Relaxed structures: HfCo5NiGe6

A uniaxial stress strained HfCo5NiGe6 along [100]. Positive strain is tensile. Indices refer to the conventional cell of the ordered crystal (Cmm2). On the hexagonal axes of the simpler crystal in which Co and Ni aren't told apart, [100] is of the type <11-20>. The atoms and the rest of the lattice relaxed, so that the only stress is the imposed one.

HfCo5NiGe6 (Cmm2), +0.75% uniaxial strain along [100], spin-polarized, relaxed in PBEsol (VASP):
{"group": "Cmm2", "cell": {"a": 5.041, "b": 8.591, "c": 7.691}, "sites": [["Co", "2b", 0, 0.5, 0.2513], ["Co", "4c", 0.25, 0.25, 0.248], ["Co", "4c", 0.25, 0.25, 0.7511], ["Ge", "2a", 0, 0, 0.3403], ["Ge", "2a", 0, 0, 0.6613], ["Ge", "4e", 0, 0.3301, 0.4981], ["Ge", "4e", 0, 0.3334, 0.0009], ["Hf", "2a", 0, 0, 0.0017], ["Ni", "2b", 0, 0.5, 0.7489]]}

HfCo5NiGe6 (Cmm2), +1.5% uniaxial strain along [100], spin-polarized, relaxed in PBEsol (VASP):
{"group": "Cmm2", "cell": {"a": 5.079, "b": 8.575, "c": 7.68}, "sites": [["Co", "2b", 0, 0.5, 0.2514], ["Co", "4c", 0.25, 0.25, 0.248], ["Co", "4c", 0.25, 0.25, 0.7513], ["Ge", "2a", 0, 0, 0.3403], ["Ge", "2a", 0, 0, 0.6613], ["Ge", "4e", 0, 0.33, 0.4982], ["Ge", "4e", 0, 0.3337, 0.0009], ["Hf", "2a", 0, 0, 0.0017], ["Ni", "2b", 0, 0.5, 0.7487]]}

HfCo5NiGe6 (Cmm2), +2.25% uniaxial strain along [100], spin-polarized, relaxed in PBEsol (VASP):
{"group": "Cmm2", "cell": {"a": 5.116, "b": 8.56, "c": 7.668}, "sites": [["Co", "2b", 0, 0.5, 0.2513], ["Co", "4c", 0.25, 0.25, 0.2479], ["Co", "4c", 0.25, 0.25, 0.7514], ["Ge", "2a", 0, 0, 0.3404], ["Ge", "2a", 0, 0, 0.6613], ["Ge", "4e", 0, 0.3299, 0.4982], ["Ge", "4e", 0, 0.3339, 0.0009], ["Hf", "2a", 0, 0, 0.0016], ["Ni", "2b", 0, 0.5, 0.7485]]}

HfCo5NiGe6 (Cmm2), +2.25% uniaxial strain along [100], other dimensions held, spin-polarized, relaxed in PBEsol (VASP):
{"group": "Cmm2", "cell": {"a": 5.116, "b": 8.607, "c": 7.703}, "sites": [["Co", "2b", 0, 0.5, 0.2512], ["Co", "4c", 0.25, 0.25, 0.248], ["Co", "4c", 0.25, 0.25, 0.7513], ["Ge", "2a", 0, 0, 0.3402], ["Ge", "2a", 0, 0, 0.6615], ["Ge", "4e", 0, 0.33, 0.4981], ["Ge", "4e", 0, 0.3337, 0.0009], ["Hf", "2a", 0, 0, 0.0017], ["Ni", "2b", 0, 0.5, 0.7488]]}
